Relaxed structures: NiSi

In NiSi, one Ni atom in 16 was replaced by Be, Rh or Hf. All runs used one cell of 32 atoms, in which the atoms and the lattice relaxed.

Be substituting for Ni in NiSi (P213), 1 in 16, relaxed in r2SCAN:
{"group": "R3", "cell": {"a": 12.632, "c": 7.759}, "sites": [["Be", "3a", 0, 0, 0.9045], ["Ni", "9b", 0.0484, 0.1996, 0.7018], ["Ni", "9b", 0.0502, 0.7012, 0.6994], ["Ni", "9b", 0.1332, 0.0169, 0.3679], ["Ni", "9b", 0.155, 0.4541, 0.6985], ["Ni", "9b", 0.1669, 0.8317, 0.2317], ["Si", "3a", 0, 0, 0.5993], ["Si", "9b", 0.0018, 0.5006, 0.5963], ["Si", "9b", 0.0192, 0.3834, 0.1339], ["Si", "9b", 0.0195, 0.8826, 0.1374], ["Si", "9b", 0.0342, 0.8149, 0.4662], ["Si", "9b", 0.1844, 0.7166, 0.4655]]}

Be substituting for Ni in NiSi (P213), 1 in 16, relaxed in PBEsol:
{"group": "R3", "cell": {"a": 12.639, "c": 7.767}, "sites": [["Be", "3a", 0, 0, 0.9044], ["Ni", "9b", 0.0486, 0.1998, 0.7016], ["Ni", "9b", 0.0503, 0.7009, 0.6996], ["Ni", "9b", 0.1332, 0.0171, 0.3676], ["Ni", "9b", 0.1544, 0.4535, 0.6985], ["Ni", "9b", 0.1666, 0.8317, 0.2322], ["Si", "3a", 0, 0, 0.5986], ["Si", "9b", 0.0016, 0.5006, 0.596], ["Si", "9b", 0.0196, 0.3837, 0.1341], ["Si", "9b", 0.0198, 0.8833, 0.137], ["Si", "9b", 0.0339, 0.8146, 0.4667], ["Si", "9b", 0.1848, 0.7168, 0.4658]]}

Be substituting for Ni in NiSi (P213), 1 in 16, relaxed in r2SCAN+rVV10:
{"group": "R3", "cell": {"a": 12.607, "c": 7.743}, "sites": [["Be", "3a", 0, 0, 0.9043], ["Ni", "9b", 0.0484, 0.1996, 0.7016], ["Ni", "9b", 0.0502, 0.7011, 0.6995], ["Ni", "9b", 0.1332, 0.017, 0.3678], ["Ni", "9b", 0.1547, 0.4537, 0.6986], ["Ni", "9b", 0.1668, 0.8317, 0.2319], ["Si", "3a", 0, 0, 0.5993], ["Si", "9b", 0.0018, 0.5006, 0.5964], ["Si", "9b", 0.0192, 0.3834, 0.1339], ["Si", "9b", 0.0196, 0.8828, 0.1371], ["Si", "9b", 0.0342, 0.8149, 0.4663], ["Si", "9b", 0.1845, 0.7166, 0.4657]]}

Be substituting for Ni in NiSi (P213), 1 in 16, relaxed in HSE06:
{"group": "R3", "cell": {"a": 12.639, "c": 7.757}, "sites": [["Be", "3a", 0, 0, 0.9047], ["Ni", "9b", 0.0473, 0.2002, 0.7024], ["Ni", "9b", 0.0498, 0.702, 0.6998], ["Ni", "9b", 0.1324, 0.0151, 0.3689], ["Ni", "9b", 0.157, 0.4556, 0.6991], ["Ni", "9b", 0.1668, 0.8315, 0.2294], ["Si", "3a", 0, 0, 0.5994], ["Si", "9b", 0.0021, 0.5004, 0.5958], ["Si", "9b", 0.0192, 0.3833, 0.1338], ["Si", "9b", 0.0195, 0.8822, 0.1381], ["Si", "9b", 0.0341, 0.8147, 0.4662], ["Si", "9b", 0.1842, 0.7165, 0.4651]]}

Rh substituting for Ni in NiSi (P213), 1 in 16, relaxed in r2SCAN:
{"group": "R3", "cell": {"a": 12.664, "c": 7.763}, "sites": [["Ni", "9b", 0, 0.4994, 0.8989], ["Ni", "9b", 0.049, 0.6998, 0.6999], ["Ni", "9b", 0.0501, 0.2025, 0.6957], ["Ni", "9b", 0.1334, 0.0156, 0.3661], ["Ni", "9b", 0.1475, 0.4484, 0.7047], ["Rh", "3a", 0, 0, 0.8968], ["Si", "3a", 0, 0, 0.5881], ["Si", "9b", 0.0178, 0.8811, 0.1387], ["Si", "9b", 0.018, 0.3845, 0.1349], ["Si", "9b", 0.0313, 0.8148, 0.4679], ["Si", "9b", 0.1664, 0.833, 0.9302], ["Si", "9b", 0.1836, 0.7203, 0.4682]]}

Rh substituting for Ni in NiSi (P213), 1 in 16, relaxed in PBEsol:
{"group": "R3", "cell": {"a": 12.672, "c": 7.768}, "sites": [["Ni", "9b", 0.0002, 0.4995, 0.8991], ["Ni", "9b", 0.049, 0.6996, 0.7001], ["Ni", "9b", 0.0501, 0.2023, 0.6958], ["Ni", "9b", 0.1337, 0.0157, 0.3661], ["Ni", "9b", 0.1475, 0.4483, 0.7043], ["Rh", "3a", 0, 0, 0.8968], ["Si", "3a", 0, 0, 0.5879], ["Si", "9b", 0.0001, 0.5003, 0.5963], ["Si", "9b", 0.0182, 0.8817, 0.1386], ["Si", "9b", 0.0183, 0.3846, 0.1349], ["Si", "9b", 0.031, 0.8144, 0.4683], ["Si", "9b", 0.1839, 0.7203, 0.4684]]}

Rh substituting for Ni in NiSi (P213), 1 in 16, relaxed in r2SCAN+rVV10:
{"group": "R3", "cell": {"a": 12.636, "c": 7.75}, "sites": [["Ni", "9b", 0, 0.4993, 0.899], ["Ni", "9b", 0.049, 0.6998, 0.6998], ["Ni", "9b", 0.0502, 0.2024, 0.6957], ["Ni", "9b", 0.1334, 0.0157, 0.3661], ["Ni", "9b", 0.1475, 0.4484, 0.7046], ["Rh", "3a", 0, 0, 0.897], ["Si", "3a", 0, 0, 0.5882], ["Si", "9b", 0.0001, 0.5003, 0.5968], ["Si", "9b", 0.0178, 0.8811, 0.1387], ["Si", "9b", 0.018, 0.3845, 0.1348], ["Si", "9b", 0.0313, 0.8148, 0.4679], ["Si", "9b", 0.1836, 0.7203, 0.4682]]}

Rh substituting for Ni in NiSi (P213), 1 in 16, relaxed in HSE06:
{"group": "R3", "cell": {"a": 12.662, "c": 7.751}, "sites": [["Ni", "9b", 0.0481, 0.6999, 0.7002], ["Ni", "9b", 0.0487, 0.2031, 0.696], ["Ni", "9b", 0.1321, 0.0142, 0.3664], ["Ni", "9b", 0.1483, 0.4493, 0.706], ["Ni", "9b", 0.1659, 0.3333, 0.2308], ["Rh", "3a", 0, 0, 0.8949], ["Si", "3a", 0, 0, 0.5877], ["Si", "9b", 0.0177, 0.8811, 0.1381], ["Si", "9b", 0.0184, 0.3845, 0.135], ["Si", "9b", 0.0313, 0.8149, 0.4683], ["Si", "9b", 0.1664, 0.8326, 0.93], ["Si", "9b", 0.1836, 0.72, 0.4685]]}

Hf substituting for Ni in NiSi (P213), 1 in 16, relaxed in r2SCAN:
{"group": "R3", "cell": {"a": 12.724, "c": 7.939}, "sites": [["Hf", "3a", 0, 0, 0.8939], ["Ni", "9b", 0.0464, 0.6991, 0.6987], ["Ni", "9b", 0.0515, 0.2096, 0.687], ["Ni", "9b", 0.1365, 0.0182, 0.368], ["Ni", "9b", 0.1497, 0.4455, 0.719], ["Ni", "9b", 0.1658, 0.8305, 0.2294], ["Si", "3a", 0, 0, 0.5792], ["Si", "9b", 0.0134, 0.5073, 0.5966], ["Si", "9b", 0.0197, 0.8776, 0.1479], ["Si", "9b", 0.0198, 0.3832, 0.1316], ["Si", "9b", 0.0333, 0.8151, 0.4643], ["Si", "9b", 0.1808, 0.7264, 0.4664]]}

Hf substituting for Ni in NiSi (P213), 1 in 16, relaxed in PBEsol:
{"group": "R3", "cell": {"a": 12.722, "c": 7.934}, "sites": [["Hf", "3a", 0, 0, 0.8939], ["Ni", "9b", 0.0466, 0.6988, 0.6991], ["Ni", "9b", 0.0518, 0.209, 0.6872], ["Ni", "9b", 0.1365, 0.018, 0.3678], ["Ni", "9b", 0.1493, 0.4448, 0.7179], ["Ni", "9b", 0.1656, 0.831, 0.2301], ["Si", "3a", 0, 0, 0.5797], ["Si", "9b", 0.0126, 0.5068, 0.5964], ["Si", "9b", 0.0197, 0.8789, 0.1473], ["Si", "9b", 0.0198, 0.3834, 0.132], ["Si", "9b", 0.0325, 0.8146, 0.4653], ["Si", "9b", 0.1812, 0.7258, 0.4656]]}

Hf substituting for Ni in NiSi (P213), 1 in 16, relaxed in r2SCAN+rVV10:
{"group": "R3", "cell": {"a": 12.694, "c": 7.921}, "sites": [["Hf", "3a", 0, 0, 0.8942], ["Ni", "9b", 0.0465, 0.6991, 0.6988], ["Ni", "9b", 0.0517, 0.2092, 0.6869], ["Ni", "9b", 0.1367, 0.0182, 0.3679], ["Ni", "9b", 0.1497, 0.4452, 0.7186], ["Ni", "9b", 0.166, 0.8308, 0.2296], ["Si", "3a", 0, 0, 0.5794], ["Si", "9b", 0.0135, 0.5073, 0.5967], ["Si", "9b", 0.0195, 0.3832, 0.1319], ["Si", "9b", 0.0196, 0.8778, 0.1479], ["Si", "9b", 0.0331, 0.815, 0.4643], ["Si", "9b", 0.1809, 0.7263, 0.4663]]}

Hf substituting for Ni in NiSi (P213), 1 in 16, relaxed in HSE06:
{"group": "R3", "cell": {"a": 12.725, "c": 7.961}, "sites": [["Hf", "3a", 0, 0, 0.8931], ["Ni", "9b", 0.0459, 0.6987, 0.698], ["Ni", "9b", 0.0491, 0.2117, 0.6842], ["Ni", "9b", 0.1337, 0.016, 0.3703], ["Ni", "9b", 0.1523, 0.4487, 0.7266], ["Ni", "9b", 0.1645, 0.8284, 0.2264], ["Si", "3a", 0, 0, 0.5797], ["Si", "9b", 0.017, 0.5085, 0.5955], ["Si", "9b", 0.0198, 0.8774, 0.15], ["Si", "9b", 0.0219, 0.3825, 0.1278], ["Si", "9b", 0.0338, 0.8147, 0.4651], ["Si", "9b", 0.1808, 0.7269, 0.4652]]}
